Cd5SnS5Te (P3m1)

Cd5SnS5Te was derived from Pb5SnS5Te (P3m1; itself made from PbS by substitution) by replacing Pb by Cd.

The geometry is from PBEsol (VASP, 500 eV cutoff) under symmetry constraints. Values from the machine-learned potential SevenNet-l3i5, r2SCAN (VASP) and BEEF-vdW (VASP) follow a separate relaxation.

Computing times, on virtual CPUs of a shared Intel Xeon server
Method | k-points | One run
PBEsol (VASP) | 7×7×1 | 2.2 min on 1 CPU
BEEF-vdW (VASP) | 7×7×1 | 3.8 min on 1 CPU
r2SCAN (VASP) | 7×7×1 | 7.6 min on 1 CPU
HSE06 (VASP) | 8×8×1 | 7.8 min on 16 CPUs
SevenNet-l3i5 | n/a | under 1 s on 1 CPU
One run is the wall time to compute the 12-atom cell from scratch, at fixed geometry with those k-points, plus any analysis of its bands, orbitals and charges, which differs between methods. HSE06 (VASP) takes its exact exchange from every second k-point along each axis.

A machine-learned potential finds that this structure, once disturbed, distorts and gains at least 72 meV per atom. Spin-orbit coupling is left out of the properties listed below, though the crystal holds Te. The formation energy's elemental references include the S8 molecule. BEEF-vdW is a GGA with nonlocal correlation for dispersion forces, fitted with surface chemistry in mind. BEEF-vdW typically makes a semiconductor's gap 0.9 eV too narrow.

The crystal is trigonal (P3m1). Its primitive cell in POSCAR format:
Cd5SnS5Te
1.0
-1.9591 -3.3933 0
3.9183 0 0
0 0 19.7655
S Sn Te Cd
5 1 1 5
Direct
0.6667 0.3333 0.0928
0.3333 0.6667 0.2512
0.6667 0.3333 0.4083
0.6667 0.3333 0.7761
0.3333 0.6667 0.9346
0 0 0.4999
0.3333 0.6667 0.6029
0 0 0.1731
0 0 0.0152
0 0 0.331
0 0 0.8574
0 0 0.6992

Property | PBEsol | SevenNet-l3i5 | r2SCAN | BEEF-vdW
Band gap (eV) | 0.00 | n/a | 0.24 | 0.00
Formation energy (eV/atom) | −0.411 | −0.411 | −0.539 | −0.444
Volume per atom (Å³) | 21.90 | 22.88 | 22.59 | 23.64

It has no band gap in PBEsol.

At 0 K, SevenNet-l3i5 finds it unstable, with imaginary vibration in a supercell of 48 atoms (down to 36i cm⁻¹).